Relaxed structures: In4AlSb5

The amount of Te in In4AlSb5 was varied, by putting it in place of one Sb atom (site 3 of 3) in cells of 50, 20 and 10 atoms. In each cell the atoms and the lattice relaxed.

In4AlSb5 (I-4m2), relaxed in LDA (Quantum ESPRESSO):
{"group": "I-4m2", "cell": {"a": 4.523, "c": 31.654}, "sites": [["Al", "2b", 0, 0, 0.5], ["In", "4e", 0, 0, 0.0966], ["In", "4e", 0, 0, 0.3012], ["Sb", "2d", 0, 0.5, 0.75], ["Sb", "4f", 0, 0.5, 0.1477], ["Sb", "4f", 0, 0.5, 0.5451]]}

In4AlSb5 (I-4m2), relaxed in vdW-DF3-opt2 (Quantum ESPRESSO):
{"group": "I-4m2", "cell": {"a": 4.605, "c": 32.268}, "sites": [["Al", "2b", 0, 0, 0.5], ["In", "4e", 0, 0, 0.0963], ["In", "4e", 0, 0, 0.3013], ["Sb", "2d", 0, 0.5, 0.75], ["Sb", "4f", 0, 0.5, 0.1475], ["Sb", "4f", 0, 0.5, 0.5447]]}

In4AlSb5 (I-4m2), relaxed in LAK (VASP):
{"group": "I-4m2", "cell": {"a": 4.674, "c": 33.042}, "sites": [["Al", "2b", 0, 0, 0.5], ["In", "4e", 0, 0, 0.0962], ["In", "4e", 0, 0, 0.3013], ["Sb", "2d", 0, 0.5, 0.75], ["Sb", "4f", 0, 0.5, 0.1474], ["Sb", "4f", 0, 0.5, 0.5446]]}

Te substituting for Sb (site 3 of 3) in In4AlSb5 (I-4m2), 4% Te, relaxed in r2SCAN (our DFT code):
50
Lattice="-4.588 9.1786 0 -9.1761 -4.5893 0 6.882 -2.2947 16.2789" pbc="T T T"
Al -6.884 2.294 0.003
Al -2.292 2.295 0.003
Al -6.882 6.884 0
Sb -11.47 4.589 1.45
Sb -6.882 -0.001 1.461
Sb -2.298 -0.001 1.458
Sb -6.878 4.59 1.458
Sb -2.294 4.59 1.461
In -9.176 0 3.133
In -4.589 0.002 3.134
In 0.002 0.002 3.116
In -9.178 4.588 3.116
In -4.587 4.587 3.134
Sb -4.567 -2.306 4.792
Sb -9.156 2.303 4.794
Sb -4.588 2.295 4.8
Sb -0.02 2.287 4.794
Sb -4.609 6.895 4.792
In -6.881 -2.213 6.4
In -2.295 6.802 6.4
In -2.294 -2.295 6.477
In -6.873 2.271 6.467
In -2.303 2.319 6.467
Sb -2.289 0.013 8.118
Te 2.294 0 8.139
Sb -6.887 4.577 8.118
Sb -6.869 -0.005 8.16
Sb -2.307 4.594 8.16
In -4.564 0.009 9.813
In -4.612 4.58 9.813
In 0 4.589 9.802
In -4.506 -4.591 9.879
In -0.082 0.001 9.879
Sb -4.596 -2.274 11.484
Sb 0.008 -2.315 11.484
Sb -4.588 2.295 11.479
Sb 0.011 2.315 11.487
Sb -0.011 6.863 11.487
In -2.294 -2.295 13.147
In -6.88 2.295 13.145
In -2.296 2.294 13.145
In 2.292 -2.293 13.163
In 2.296 2.293 13.163
Sb -2.295 -4.589 14.817
Sb -2.293 0 14.817
Sb 2.294 0 14.829
Sb -2.293 4.585 14.821
Sb 2.293 4.593 14.821
Al -0.001 -4.587 16.276
Al -4.587 -0.002 16.276

Te substituting for Sb (site 3 of 3) in In4AlSb5 (I-4m2), 4% Te, relaxed in PBEsol (our DFT code):
50
Lattice="-4.5646 9.1307 0 -9.1294 -4.5654 0 6.847 -2.2826 16.1811" pbc="T T T"
Al -6.85 2.282 0.003
Al -2.279 2.284 0.003
Al -6.847 6.848 0
Sb -11.412 4.565 1.443
Sb -6.848 -0.001 1.457
Sb -2.288 -0.001 1.452
Sb -6.841 4.566 1.452
Sb -2.282 4.566 1.457
In -9.129 0 3.118
In -4.567 0.001 3.118
In 0.001 0.002 3.097
In -9.131 4.563 3.097
In -4.563 4.564 3.118
Sb -4.543 -2.295 4.764
Sb -9.108 2.292 4.767
Sb -4.565 2.283 4.771
Sb -0.021 2.273 4.767
Sb -4.586 6.861 4.764
In -2.282 -2.283 6.439
In -6.846 -2.206 6.366
In -6.837 2.255 6.428
In -2.292 2.31 6.428
In -2.284 6.772 6.366
Sb -6.832 -0.006 8.114
Sb -2.276 0.015 8.067
Te 2.282 0 8.09
Sb -6.853 4.551 8.067
Sb -2.297 4.572 8.114
In 0 4.565 9.742
In -4.488 -4.567 9.816
In -4.537 0.01 9.754
In -0.077 0.001 9.816
In -4.592 4.555 9.754
Sb -4.574 -2.262 11.414
Sb 0.009 -2.304 11.414
Sb -4.565 2.283 11.41
Sb 0.013 2.304 11.417
Sb -0.012 6.827 11.417
In -2.282 -2.283 13.063
In 2.28 -2.281 13.084
In -6.846 2.285 13.063
In -2.283 2.281 13.063
In 2.284 2.281 13.084
Sb -2.283 -4.565 14.724
Sb -2.282 -0.001 14.724
Sb 2.282 0 14.738
Sb -2.281 4.56 14.729
Sb 2.281 4.571 14.729
Al -0.001 -4.562 16.178
Al -4.564 -0.003 16.178

Te substituting for Sb (site 3 of 3) in In4AlSb5 (I-4m2), 4% Te, relaxed in vdW-DF3-opt2 (Quantum ESPRESSO):
50
Lattice="-4.5951 9.1941 0 -9.1902 -4.5971 0 6.8927 -2.2985 16.3085" pbc="T T T"
Al -6.896 2.297 0.004
Al -2.294 2.3 0.004
Al -6.893 6.896 0
Sb -11.488 4.597 1.447
Sb -6.893 -0.001 1.46
Sb -2.303 -0.001 1.455
Sb -6.887 4.598 1.455
Sb -2.297 4.598 1.46
In -9.19 0 3.137
In -4.597 0.001 3.137
In 0.001 0.002 3.116
In -9.192 4.595 3.116
In -4.594 4.596 3.137
Sb -4.572 -2.311 4.797
Sb -9.168 2.308 4.799
Sb -4.595 2.299 4.805
Sb -0.022 2.289 4.799
Sb -4.618 6.908 4.797
In -6.891 -2.219 6.411
In -2.299 6.816 6.411
In -2.298 -2.299 6.49
In -6.883 2.269 6.477
In -2.308 2.328 6.477
Sb -2.29 0.016 8.13
Sb -6.9 4.581 8.13
Sb -6.877 -0.007 8.178
Te 2.298 0 8.154
Sb -2.314 4.605 8.178
In -4.565 0.01 9.832
In -4.625 4.587 9.832
In 0 4.597 9.82
In -4.515 -4.599 9.899
In -0.08 0.001 9.899
Sb -4.605 -2.276 11.508
Sb 0.01 -2.321 11.508
Sb -4.595 2.299 11.503
Sb 0.013 2.322 11.511
Sb -0.013 6.873 11.511
In -2.298 -2.299 13.172
In 2.296 -2.297 13.193
In -6.892 2.3 13.172
In -2.298 2.297 13.172
In 2.299 2.297 13.193
Sb -2.298 -4.597 14.847
Sb -2.297 -0.001 14.847
Sb 2.298 0 14.861
Sb -2.297 4.592 14.852
Sb 2.297 4.603 14.852
Al -0.001 -4.594 16.305
Al -4.594 -0.003 16.305

Te substituting for Sb (site 3 of 3) in In4AlSb5 (I-4m2), 4% Te, relaxed in HSE06 (our DFT code):
50
Lattice="-4.5829 9.168 0 -9.1658 -4.584 0 6.8744 -2.292 16.2473" pbc="T T T"
Al -6.877 2.291 0.002
Al -2.289 2.293 0.002
Al -6.874 6.876 0
Sb -11.457 4.584 1.447
Sb -6.873 0 1.458
Sb -2.294 -0.001 1.453
Sb -6.871 4.585 1.453
Sb -2.293 4.584 1.458
In -9.166 0 3.124
In -4.582 0.002 3.127
In 0.001 0.002 3.11
In -9.167 4.582 3.11
In -4.584 4.582 3.127
Sb -4.562 -2.302 4.782
Sb -9.144 2.299 4.784
Sb -4.583 2.292 4.791
Sb -0.022 2.285 4.784
Sb -4.603 6.886 4.782
In -6.874 -2.212 6.389
In -2.292 6.796 6.389
In -2.291 -2.292 6.465
In -6.865 2.272 6.455
In -2.301 2.312 6.455
Sb -6.864 -0.003 8.141
Sb -2.288 0.01 8.106
Te 2.291 0 8.123
Sb -6.877 4.574 8.106
Sb -2.302 4.587 8.141
In -4.563 0.01 9.793
In -4.603 4.574 9.793
In 0 4.584 9.783
In -4.503 -4.584 9.859
In -0.08 0 9.859
Sb -4.59 -2.27 11.463
Sb 0.007 -2.314 11.463
Sb -4.583 2.292 11.457
Sb 0.01 2.312 11.465
Sb -0.01 6.856 11.465
In -2.291 -2.292 13.123
In 2.29 -2.291 13.138
In -6.872 2.291 13.121
In -2.294 2.293 13.121
In 2.293 2.291 13.138
Sb -2.292 -4.585 14.789
Sb -2.291 0.001 14.789
Sb 2.291 0 14.8
Sb -2.291 4.581 14.794
Sb 2.291 4.587 14.794
Al -0.001 -4.581 16.245
Al -4.582 -0.003 16.245

Te substituting for Sb (site 3 of 3) in In4AlSb5 (I-4m2), 10% Te, relaxed in r2SCAN (our DFT code):
{"group": "C222", "cell": {"a": 6.524, "b": 32.615, "c": 6.524}, "sites": [["Al", "4k", 0.25, 0.25, 0.2496], ["In", "8l", 0.2433, 0.0533, 0.2432], ["In", "8l", 0.2498, 0.3453, 0.7495], ["Sb", "2a", 0, 0, 0], ["Sb", "4g", 0, 0.2056, 0], ["Sb", "4g", 0, 0.3965, 0], ["Sb", "4h", 0, 0.1034, 0.5], ["Sb", "4h", 0, 0.2941, 0.5], ["Te", "2c", 0, 0.5, 0.5]]}

Te substituting for Sb (site 3 of 3) in In4AlSb5 (I-4m2), 10% Te, relaxed in PBEsol (our DFT code):
{"group": "C222", "cell": {"a": 6.493, "b": 32.356, "c": 6.493}, "sites": [["Al", "4k", 0.25, 0.25, 0.2503], ["In", "8l", 0.2437, 0.4468, 0.2564], ["In", "8l", 0.25, 0.1547, 0.7503], ["Sb", "2c", 0, 0.5, 0.5], ["Sb", "4g", 0, 0.2058, 0], ["Sb", "4g", 0, 0.3966, 0], ["Sb", "4h", 0, 0.1035, 0.5], ["Sb", "4h", 0, 0.2944, 0.5], ["Te", "2a", 0, 0, 0]]}

Te substituting for Sb (site 3 of 3) in In4AlSb5 (I-4m2), 10% Te, relaxed in vdW-DF3-opt2 (Quantum ESPRESSO):
{"group": "C222", "cell": {"a": 6.538, "b": 32.643, "c": 6.537}, "sites": [["Al", "4k", 0.25, 0.25, 0.2502], ["In", "8l", 0.2434, 0.4466, 0.2567], ["In", "8l", 0.25, 0.3452, 0.7501], ["Sb", "2c", 0, 0.5, 0.5], ["Sb", "4g", 0, 0.2059, 0], ["Sb", "4g", 0, 0.3964, 0], ["Sb", "4h", 0, 0.1036, 0.5], ["Sb", "4h", 0, 0.2942, 0.5], ["Te", "2a", 0, 0, 0]]}

Te substituting for Sb (site 3 of 3) in In4AlSb5 (I-4m2), 20% Te, relaxed in r2SCAN (our DFT code):
10
Lattice="-4.6526 0 0 0 4.6526 0 -2.3263 2.3263 -16.3407" pbc="T T T"
Sb -4.653 2.326 -14.909
In -2.326 2.326 -13.262
Sb -2.326 4.653 -11.592
In -4.653 4.653 -9.968
Te -4.653 2.326 -8.17
In -2.326 2.326 -6.373
Sb -2.326 4.653 -4.749
In -4.653 4.653 -3.079
Sb -4.653 2.326 -1.431
Al -2.326 2.326 0

Te substituting for Sb (site 3 of 3) in In4AlSb5 (I-4m2), 20% Te, relaxed in PBEsol (our DFT code):
10
Lattice="-4.6335 0 0 0 4.6335 0 -2.3167 2.3167 -16.175" pbc="T T T"
Sb -4.633 2.317 -14.754
In -2.317 2.317 -13.122
Sb -2.317 4.633 -11.469
In -4.633 4.633 -9.859
Te -4.633 2.317 -8.087
In -2.317 2.317 -6.316
Sb -2.317 4.633 -4.706
In -4.633 4.633 -3.053
Sb -4.633 2.317 -1.421
Al -2.317 2.317 0

Te substituting for Sb (site 3 of 3) in In4AlSb5 (I-4m2), 20% Te, relaxed in LDA (Quantum ESPRESSO):
10
Lattice="-4.5877 0 0 0 4.5877 0 -2.2938 2.2938 -15.9425" pbc="T T T"
Sb -4.588 2.294 -14.536
In -2.294 2.294 -12.926
Sb -2.294 4.588 -11.295
In -4.588 4.588 -9.708
Te -4.588 2.294 -7.971
In -2.294 2.294 -6.234
Sb -2.294 4.588 -4.648
In -4.588 4.588 -3.017
Sb -4.588 2.294 -1.406
Al -2.294 2.294 0

Te substituting for Sb (site 3 of 3) in In4AlSb5 (I-4m2), 20% Te, relaxed in vdW-DF3-opt2 (Quantum ESPRESSO):
10
Lattice="-4.6662 0 0 0 4.6662 0 -2.3331 2.3331 -16.3258" pbc="T T T"
Sb -4.666 2.333 -14.899
In -2.333 2.333 -13.253
Sb -2.333 4.666 -11.584
In -4.666 4.666 -9.962
Te -4.666 2.333 -8.163
In -2.333 2.333 -6.364
Sb -2.333 4.666 -4.741
In -4.666 4.666 -3.073
Sb -4.666 2.333 -1.426
Al -2.333 2.333 0

Te substituting for Sb (site 3 of 3) in In4AlSb5 (I-4m2), 20% Te, relaxed in LAK (VASP):
10
Lattice="-4.7382 0 0 0 4.7382 0 -2.3691 2.3691 -16.727" pbc="T T T"
Sb -4.738 2.369 -15.269
In -2.369 2.369 -13.583
Sb -2.369 4.738 -11.863
In -4.738 4.738 -10.192
Te -4.738 2.369 -8.363
In -2.369 2.369 -6.535
Sb -2.369 4.738 -4.864
In -4.738 4.738 -3.144
Sb -4.738 2.369 -1.458
Al -2.369 2.369 0

Te substituting for Sb (site 3 of 3) in In4AlSb5 (I-4m2), 20% Te, relaxed in HSE06 (our DFT code):
10
Lattice="-4.6498 0 0 0 4.6498 0 -2.3249 2.3249 -16.3285" pbc="T T T"
Sb -4.65 2.325 -14.892
In -2.325 2.325 -13.246
Sb -2.325 4.65 -11.571
In -4.65 4.65 -9.954
Te -4.65 2.325 -8.164
In -2.325 2.325 -6.375
Sb -2.325 4.65 -4.758
In -4.65 4.65 -3.083
Sb -4.65 2.325 -1.436
Al -2.325 2.325 0
